Relaxed structures: TiIrCo2

Biaxial strain was applied to TiIrCo2 in the (110) plane. Positive strain is tensile. The atoms and the rest of the lattice relaxed, so that the only stress is the imposed one.

TiIrCo2 (P4/mmm), -1% biaxial strain in the (110) plane, relaxed in r2SCAN (VASP):
{"group": "Cmmm", "cell": {"a": 5.126, "b": 5.212, "c": 3.627}, "sites": [["Co", "4f", 0.25, 0.25, 0.5], ["Ir", "2b", 0, 0.5, 0], ["Ti", "2a", 0, 0, 0]]}

TiIrCo2 (P4/mmm), -1% biaxial strain in the (110) plane, relaxed in PBEsol (Quantum ESPRESSO):
{"group": "Cmmm", "cell": {"a": 5.106, "b": 5.191, "c": 3.589}, "sites": [["Co", "4f", 0.25, 0.25, 0.5], ["Ir", "2b", 0, 0.5, 0], ["Ti", "2a", 0, 0, 0]]}

TiIrCo2 (P4/mmm), -0.5% biaxial strain in the (110) plane, relaxed in r2SCAN (VASP):
{"group": "Cmmm", "cell": {"a": 5.152, "b": 5.195, "c": 3.646}, "sites": [["Co", "4f", 0.25, 0.25, 0.5], ["Ir", "2b", 0, 0.5, 0], ["Ti", "2a", 0, 0, 0]]}

TiIrCo2 (P4/mmm), -0.5% biaxial strain in the (110) plane, relaxed in PBEsol (Quantum ESPRESSO):
{"group": "Cmmm", "cell": {"a": 5.132, "b": 5.175, "c": 3.607}, "sites": [["Co", "4f", 0.25, 0.25, 0.5], ["Ir", "2b", 0, 0.5, 0], ["Ti", "2a", 0, 0, 0]]}

TiIrCo2 (P4/mmm), +0.5% biaxial strain in the (110) plane, relaxed in r2SCAN (VASP):
{"group": "Cmmm", "cell": {"a": 5.162, "b": 5.204, "c": 3.682}, "sites": [["Co", "4f", 0.25, 0.25, 0.5], ["Ir", "2b", 0, 0.5, 0], ["Ti", "2a", 0, 0, 0]]}

TiIrCo2 (P4/mmm), +0.5% biaxial strain in the (110) plane, relaxed in PBEsol (Quantum ESPRESSO):
{"group": "Cmmm", "cell": {"a": 5.142, "b": 5.184, "c": 3.643}, "sites": [["Co", "4f", 0.25, 0.25, 0.5], ["Ir", "2b", 0, 0.5, 0], ["Ti", "2a", 0, 0, 0]]}

TiIrCo2 (P4/mmm), +1% biaxial strain in the (110) plane, relaxed in r2SCAN (VASP):
{"group": "Cmmm", "cell": {"a": 5.147, "b": 5.23, "c": 3.701}, "sites": [["Co", "4f", 0.25, 0.25, 0.5], ["Ir", "2b", 0, 0.5, 0], ["Ti", "2a", 0, 0, 0]]}

TiIrCo2 (P4/mmm), +1% biaxial strain in the (110) plane, relaxed in PBEsol (Quantum ESPRESSO):
{"group": "Cmmm", "cell": {"a": 5.127, "b": 5.209, "c": 3.661}, "sites": [["Co", "4f", 0.25, 0.25, 0.5], ["Ir", "2b", 0, 0.5, 0], ["Ti", "2a", 0, 0, 0]]}

TiIrCo2 (P4/mmm), +1% biaxial strain in the (110) plane, other dimensions held, relaxed in r2SCAN (VASP):
{"group": "Cmmm", "cell": {"a": 5.178, "b": 5.23, "c": 3.701}, "sites": [["Co", "4f", 0.25, 0.25, 0.5], ["Ir", "2b", 0, 0.5, 0], ["Ti", "2a", 0, 0, 0]]}

TiIrCo2 (P4/mmm), +1% biaxial strain in the (110) plane, other dimensions held, relaxed in PBEsol (Quantum ESPRESSO):
{"group": "Cmmm", "cell": {"a": 5.158, "b": 5.209, "c": 3.661}, "sites": [["Co", "4f", 0.25, 0.25, 0.5], ["Ir", "2b", 0, 0.5, 0], ["Ti", "2a", 0, 0, 0]]}
